Tetragonal TiWCu2 from first principles

The starting structure is that of TiCu (P4/nmm), with 1/2 of the Ti replaced by W in one ordered arrangement.

We optimised the atoms and lattice with plane-wave PBEsol in VASP, keeping the symmetry. For comparison we relaxed it with the machine-learned potential MACE-MPA-0.

Computing times, on virtual CPUs of a shared server
Method | k-points | One run
PBEsol (VASP) | 12×12×7 | 99 s on 1 CPU
SCAN (VASP) | 12×12×7 | 5.4 min on 2 CPUs
MACE-MPA-0 | n/a | under 1 s on 1 CPU
One run is the wall time to compute the 4-atom cell from scratch, at fixed geometry with those k-points, plus any analysis of its bands, orbitals and charges, which differs between methods.

A machine-learned potential finds that this structure, once disturbed, distorts and gains at least 43 meV per atom. The density of states is a broadened average over interpolated bands, and can be 20% or more from the value at the Fermi level itself. The Fermi velocity is from interpolated bands, which at times puts it 10 to 20% too low.

The crystal is tetragonal (P4mm). Its primitive cell in extended XYZ format, in Å:
4
Lattice="3.1325 0 0 0 3.1325 0 0 0 5.5842" pbc="T T T"
Ti 0 0 2.044
Cu 0 0 4.963
Cu 1.566 1.566 0.611
W 1.566 1.566 3.55

Property | PBEsol | MACE-MPA-0
Formation energy (eV/atom) | 0.162 | 0.092
Volume per atom (Å³) | 13.70 | 14.11
Density of states at E_F (states/eV per atom) | 1.08 | n/a
Mean Fermi velocity (10⁵ m/s) | 2.3 | n/a

It has no band gap in PBEsol, and the states at the Fermi level are mainly W d and Ti d.

At 0 K, MACE-MPA-0 finds it unstable against strain. In PBEsol it is unstable against its elements.